Relaxed structures: Li2SrTa2S7

Hydrostatic pressure was applied to Li2SrTa2S7. The atoms and the lattice relaxed at each pressure.

Li2SrTa2S7 (I4/mmm), at 2 GPa, relaxed in PBE:
{"group": "I4/mmm", "cell": {"a": 4.867, "c": 20.035}, "sites": [["Li", "4d", 0, 0.5, 0.25], ["S", "2b", 0, 0, 0.5], ["S", "4e", 0, 0, 0.2609], ["S", "8g", 0, 0.5, 0.1132], ["Sr", "2a", 0, 0, 0], ["Ta", "4e", 0, 0, 0.3763]]}

Li2SrTa2S7 (I4/mmm), at 4 GPa, relaxed in PBE:
{"group": "I4/mmm", "cell": {"a": 4.846, "c": 19.514}, "sites": [["Li", "4d", 0, 0.5, 0.25], ["S", "2b", 0, 0, 0.5], ["S", "4e", 0, 0, 0.256], ["S", "8g", 0, 0.5, 0.1142], ["Sr", "2a", 0, 0, 0], ["Ta", "4e", 0, 0, 0.374]]}

Li2SrTa2S7 (I4/mmm), at 8 GPa, relaxed in PBE:
{"group": "I4/mmm", "cell": {"a": 4.803, "c": 18.816}, "sites": [["Li", "4d", 0, 0.5, 0.25], ["S", "2b", 0, 0, 0.5], ["S", "4e", 0, 0, 0.2495], ["S", "8g", 0, 0.5, 0.1146], ["Sr", "2a", 0, 0, 0], ["Ta", "4e", 0, 0, 0.371]]}
